Relaxed structures: MnCoSn4

Biaxial strain was applied to MnCoSn4 in the (110) plane. Positive strain is tensile. The atoms and the rest of the lattice relaxed, so that the only stress is the imposed one.

MnCoSn4 (I422), spin-polarized, relaxed in PBE (VASP) (doubtful):
{"group": "I422", "cell": {"a": 6.582, "c": 5.374}, "sites": [["Co", "2b", 0, 0, 0.5], ["Mn", "2a", 0, 0, 0], ["Sn", "8j", 0.1623, 0.3377, 0.25]]}

MnCoSn4 (I422), +0.75% biaxial strain in the (110) plane, spin-polarized, relaxed in PBE (VASP) (doubtful):
{"group": "F222", "cell": {"a": 5.414, "b": 9.276, "c": 9.378}, "sites": [["Co", "4b", 0, 0, 0.5], ["Mn", "4a", 0, 0, 0], ["Sn", "8h", 0.25, 0.25, 0.0876], ["Sn", "8i", 0.25, 0.0874, 0.75]]}

MnCoSn4 (I422), +1.5% biaxial strain in the (110) plane, spin-polarized, relaxed in PBE (VASP) (doubtful):
{"group": "F222", "cell": {"a": 5.454, "b": 9.243, "c": 9.448}, "sites": [["Co", "4b", 0, 0, 0.5], ["Mn", "4a", 0, 0, 0], ["Sn", "8h", 0.25, 0.25, 0.0875], ["Sn", "8i", 0.25, 0.087, 0.75]]}

MnCoSn4 (I422), +2.25% biaxial strain in the (110) plane, spin-polarized, relaxed in PBE (VASP) (doubtful):
{"group": "F222", "cell": {"a": 5.494, "b": 9.209, "c": 9.518}, "sites": [["Co", "4b", 0, 0, 0.5], ["Mn", "4a", 0, 0, 0], ["Sn", "8h", 0.25, 0.25, 0.0873], ["Sn", "8i", 0.25, 0.0865, 0.75]]}

MnCoSn4 (I422), +2.25% biaxial strain in the (110) plane, other dimensions held, spin-polarized, relaxed in PBE (VASP) (doubtful):
{"group": "F222", "cell": {"a": 5.494, "b": 9.308, "c": 9.518}, "sites": [["Co", "4b", 0, 0, 0.5], ["Mn", "4a", 0, 0, 0], ["Sn", "8h", 0.25, 0.25, 0.0872], ["Sn", "8i", 0.25, 0.0868, 0.75]]}
